Relaxed structures: Ti2SiGe

In Ti2SiGe, one Si atom in 7 was replaced by Ga or Sb. All runs used one cell of 28 atoms, in which the atoms and the lattice relaxed.

Ti2SiGe (C2/m), relaxed in r2SCAN:
{"group": "C2/m", "cell": {"a": 5.746, "b": 7.539, "c": 2.866, "beta": 100.98}, "sites": [["Ge", "2a", 0, 0, 0], ["Si", "2b", 0, 0.5, 0], ["Ti", "4f", 0.25, 0.25, 0.5]]}

Ga substituting for Si in Ti2SiGe (C2/m), 1 in 7, relaxed in r2SCAN:
{"group": "C2/m", "cell": {"a": 13.593, "b": 7.597, "c": 9.454, "beta": 119.09}, "sites": [["Ga", "2a", 0, 0, 0], ["Ge", "2b", 0, 0.5, 0], ["Ge", "4i", 0.0692, 0, 0.426], ["Ge", "4i", 0.1475, 0.5, 0.8581], ["Ge", "4i", 0.2103, 0, 0.2835], ["Si", "4i", 0.0678, 0.5, 0.4324], ["Si", "4i", 0.141, 0, 0.8559], ["Si", "4i", 0.2184, 0.5, 0.2867], ["Ti", "4f", 0.25, 0.25, 0.5], ["Ti", "8j", 0.0369, 0.259, 0.2203], ["Ti", "8j", 0.1088, 0.2498, 0.6438], ["Ti", "8j", 0.1766, 0.2522, 0.0688]]}

Ga substituting for Si in Ti2SiGe (C2/m), 1 in 7, relaxed in PBEsol:
{"group": "C2/m", "cell": {"a": 13.377, "b": 7.57, "c": 9.407, "beta": 119.08}, "sites": [["Ga", "2d", 0, 0.5, 0.5], ["Ge", "2c", 0, 0, 0.5], ["Ge", "4i", 0.0697, 0.5, 0.9264], ["Ge", "4i", 0.1464, 0, 0.3575], ["Ge", "4i", 0.2112, 0.5, 0.784], ["Si", "4i", 0.0696, 0, 0.9325], ["Si", "4i", 0.1418, 0.5, 0.3563], ["Si", "4i", 0.2168, 0, 0.7867], ["Ti", "4e", 0.25, 0.25, 0], ["Ti", "8j", 0.0368, 0.242, 0.7203], ["Ti", "8j", 0.1086, 0.2504, 0.1435], ["Ti", "8j", 0.1767, 0.248, 0.5692]]}

Sb substituting for Si in Ti2SiGe (C2/m), 1 in 7, relaxed in r2SCAN:
{"group": "C2/m", "cell": {"a": 14.208, "b": 7.522, "c": 9.423, "beta": 119.02}, "sites": [["Ge", "2b", 0, 0.5, 0], ["Ge", "4i", 0.0713, 0, 0.4232], ["Ge", "4i", 0.1408, 0.5, 0.855], ["Ge", "4i", 0.2288, 0, 0.2948], ["Sb", "2a", 0, 0, 0], ["Si", "4i", 0.0651, 0.5, 0.4385], ["Si", "4i", 0.1644, 0, 0.864], ["Si", "4i", 0.2229, 0.5, 0.2869], ["Ti", "4f", 0.25, 0.25, 0.5], ["Ti", "8j", 0.0413, 0.2669, 0.2259], ["Ti", "8j", 0.106, 0.243, 0.6443], ["Ti", "8j", 0.1783, 0.2468, 0.0691]]}

Sb substituting for Si in Ti2SiGe (C2/m), 1 in 7, relaxed in PBEsol:
{"group": "C2/m", "cell": {"a": 13.932, "b": 7.519, "c": 9.353, "beta": 118.99}, "sites": [["Ge", "2c", 0, 0, 0.5], ["Ge", "4i", 0.07, 0.5, 0.922], ["Ge", "4i", 0.1407, 0, 0.3548], ["Ge", "4i", 0.2273, 0.5, 0.7943], ["Sb", "2d", 0, 0.5, 0.5], ["Si", "4i", 0.0669, 0, 0.9384], ["Si", "4i", 0.1605, 0.5, 0.3621], ["Si", "4i", 0.2204, 0, 0.7866], ["Ti", "4e", 0.25, 0.25, 0], ["Ti", "8j", 0.0413, 0.2332, 0.726], ["Ti", "8j", 0.1063, 0.2564, 0.144], ["Ti", "8j", 0.1781, 0.2524, 0.5689]]}
